Relaxed structures: LaPtAlSi2

One point defect at a time was put into LaPtAlSi2: La vacancy; Al-on-La antisite; La interstitial. The perfect cell has 45 atoms. Its lattice was held, and the atoms relaxed.

LaPtAlSi2 (I4mm), relaxed in PBEsol:
{"group": "I4mm", "cell": {"a": 4.348, "c": 9.881}, "sites": [["Al", "2a", 0, 0, 0.5984], ["La", "2a", 0, 0, 0.9999], ["Pt", "2a", 0, 0, 0.3504], ["Si", "4b", 0, 0.5, 0.2426]]}

A neutral La vacancy in LaPtAlSi2 (I4mm), 45-atom cell, relaxed in r2SCAN:
{"group": "I4mm", "cell": {"a": 13.138, "c": 9.943}, "sites": [["Al", "2a", 0, 0, 0.5999], ["Al", "8c", 0.1565, 0.1565, 0.0899], ["Al", "8d", 0, 0.3325, 0.6037], ["La", "8c", 0.1674, 0.1674, 0.5021], ["La", "8d", 0, 0.3326, 0.9971], ["Pt", "2a", 0, 0, 0.354], ["Pt", "8c", 0.1699, 0.1699, 0.8454], ["Pt", "8d", 0, 0.333, 0.3535], ["Si", "4b", 0, 0.5, 0.2454], ["Si", "8d", 0, 0.1622, 0.7497], ["Si", "8d", 0, 0.1668, 0.2437], ["Si", "16e", 0.1635, 0.3265, 0.24]]}

A neutral La vacancy in LaPtAlSi2 (I4mm), 45-atom cell, relaxed in PBEsol:
{"group": "I4mm", "cell": {"a": 13.043, "c": 9.881}, "sites": [["Al", "2a", 0, 0, 0.6006], ["Al", "8c", 0.1561, 0.1561, 0.0892], ["Al", "8d", 0, 0.3326, 0.6032], ["La", "8c", 0.1674, 0.1674, 0.5021], ["La", "8d", 0, 0.3328, 0.9974], ["Pt", "2a", 0, 0, 0.3549], ["Pt", "8c", 0.1703, 0.1703, 0.8452], ["Pt", "8d", 0, 0.3334, 0.354], ["Si", "4b", 0, 0.5, 0.2455], ["Si", "8d", 0, 0.1638, 0.7495], ["Si", "8d", 0, 0.1671, 0.2453], ["Si", "16e", 0.1632, 0.3261, 0.2394]]}

A neutral Al-on-La antisite in LaPtAlSi2 (I4mm), 45-atom cell, relaxed in r2SCAN:
45
Lattice="0 0 9.9429 -6.5689 6.5689 4.9715 -6.5689 -6.5689 -4.9715" pbc="T T T"
Si -6.619 -4.384 -2.55
Pt -6.661 -2.187 -1.453
Pt -2.327 -2.231 -1.512
La -4.402 -4.37 -0.003
La -8.707 0.002 0.013
La -4.39 0.002 0.025
Al -2.116 -2.086 0.929
Al -6.568 -6.567 1.011
Al -6.574 -2.209 1.033
Si -8.795 -2.161 2.397
Si -4.333 -2.21 2.439
Si -11.004 0.002 2.424
Si -6.581 0.002 2.438
Si -2.198 0.002 2.406
Si -8.795 2.165 2.397
Si -4.333 2.214 2.439
Si -6.692 -4.417 2.458
Pt -4.473 -4.454 3.502
Pt -8.782 0.002 3.494
Pt -4.387 0.002 3.493
Pt -0.036 0.002 3.536
Pt -4.473 4.458 3.502
La -6.597 -2.207 4.965
La -2.216 -2.183 4.995
La -6.597 2.211 4.965
La -2.216 2.187 4.995
Al -4.458 -4.388 5.987
Al -8.695 0.002 5.958
Al -4.374 0.002 5.965
Al -4.458 4.392 5.987
Si -10.803 0.002 7.265
Si -8.832 -2.24 7.389
Si -4.505 -2.152 7.388
Si -6.514 0.002 7.406
Si -8.832 2.244 7.389
Si -4.505 2.156 7.388
Si -6.619 4.388 7.393
Si -2.115 0.002 7.472
Pt -2.327 2.235 8.431
Pt -6.661 2.191 8.49
Al -12.059 0.002 9.622
La -4.402 4.374 9.939
Al -2.116 2.089 10.872
Al -6.574 2.213 10.976
Si -6.692 4.42 12.401

A neutral Al-on-La antisite in LaPtAlSi2 (I4mm), 45-atom cell, relaxed in PBEsol:
45
Lattice="0 0 9.8805 -6.5217 6.5217 4.9403 -6.5217 -6.5217 -4.9403" pbc="T T T"
Si -6.542 -4.361 -2.509
Pt -2.3 -2.23 -1.505
Pt -6.599 -2.172 -1.443
La -4.356 -4.336 0.012
La -8.709 0.002 0.001
La -4.359 0.002 0.009
Al -2.052 -2.032 0.905
Al -6.518 -2.174 1.013
Si -4.274 -2.17 2.404
Si -8.721 -2.132 2.377
Si -10.931 0.002 2.425
Si -6.545 0.002 2.424
Si -2.192 0.002 2.431
Si -8.721 2.136 2.377
Si -4.274 2.174 2.404
Si -6.617 -4.35 2.453
Pt -4.408 -4.378 3.459
Pt -8.725 0.002 3.482
Pt -4.371 0.002 3.488
Pt -0.039 0.002 3.55
Pt -4.408 4.382 3.459
La -6.539 -2.183 4.935
La -6.539 2.187 4.935
La -2.194 -2.174 4.978
La -2.194 2.178 4.978
Al -4.438 -4.402 5.911
Al -8.637 0.002 5.925
Al -4.332 0.002 5.945
Al -4.438 4.406 5.911
Al -13.029 0.002 5.98
Si -8.741 -2.245 7.328
Si -4.461 -2.174 7.331
Si -10.736 0.002 7.269
Si -8.741 2.249 7.328
Si -4.461 2.178 7.331
Si -6.487 0.002 7.368
Si -6.542 4.364 7.371
Si -2.086 0.002 7.46
Pt -6.599 2.176 8.437
Pt -2.3 2.233 8.376
Al -12.394 0.002 9.469
La -4.356 4.34 9.893
Al -2.052 2.036 10.786
Al -6.518 2.178 10.894
Si -6.617 4.353 12.333

A neutral La interstitial in LaPtAlSi2 (I4mm), 45-atom cell, relaxed in r2SCAN:
{"group": "Imm2", "cell": {"a": 13.138, "b": 13.138, "c": 9.943}, "sites": [["Al", "2b", 0, 0.5, 0.5941], ["Al", "4c", 0.172, 0, 0.1121], ["Al", "4d", 0, 0.1734, 0.6043], ["Al", "8e", 0.1649, 0.3279, 0.1063], ["La", "2a", 0, 0, 0.789], ["La", "2b", 0, 0.5, 0.0023], ["La", "4c", 0.2054, 0, 0.4945], ["La", "4d", 0, 0.1749, 0.0126], ["La", "8e", 0.1663, 0.3317, 0.5036], ["Pt", "2b", 0, 0.5, 0.3517], ["Pt", "4c", 0.2012, 0, 0.8695], ["Pt", "4d", 0, 0.1613, 0.3553], ["Pt", "8e", 0.1618, 0.3304, 0.8537], ["Si", "2a", 0, 0, 0.2339], ["Si", "2a", 0, 0, 0.4936], ["Si", "4c", 0.1518, 0.5, 0.7436], ["Si", "4c", 0.1543, 0.5, 0.2335], ["Si", "4d", 0, 0.3307, 0.2501], ["Si", "4d", 0, 0.3415, 0.7429], ["Si", "8e", 0.1668, 0.1633, 0.7462], ["Si", "8e", 0.1694, 0.1665, 0.2514]]}

A neutral La interstitial in LaPtAlSi2 (I4mm), 45-atom cell, relaxed in PBEsol:
{"group": "Imm2", "cell": {"a": 13.043, "b": 13.043, "c": 9.881}, "sites": [["Al", "2b", 0, 0.5, 0.5943], ["Al", "4c", 0.1722, 0, 0.1112], ["Al", "4d", 0, 0.174, 0.6059], ["Al", "8e", 0.1643, 0.3274, 0.1051], ["La", "2a", 0, 0, 0.7904], ["La", "2b", 0, 0.5, 0.0011], ["La", "4c", 0.2052, 0, 0.4949], ["La", "4d", 0, 0.1732, 0.0117], ["La", "8e", 0.1659, 0.3316, 0.5037], ["Pt", "2b", 0, 0.5, 0.3522], ["Pt", "4c", 0.2019, 0, 0.8687], ["Pt", "4d", 0, 0.1602, 0.3566], ["Pt", "8e", 0.1622, 0.3302, 0.8537], ["Si", "2a", 0, 0, 0.2319], ["Si", "2a", 0, 0, 0.4964], ["Si", "4c", 0.1533, 0.5, 0.744], ["Si", "4c", 0.1536, 0.5, 0.2312], ["Si", "4d", 0, 0.3301, 0.2509], ["Si", "4d", 0, 0.3411, 0.7433], ["Si", "8e", 0.1676, 0.1626, 0.7464], ["Si", "8e", 0.1691, 0.1664, 0.252]]}
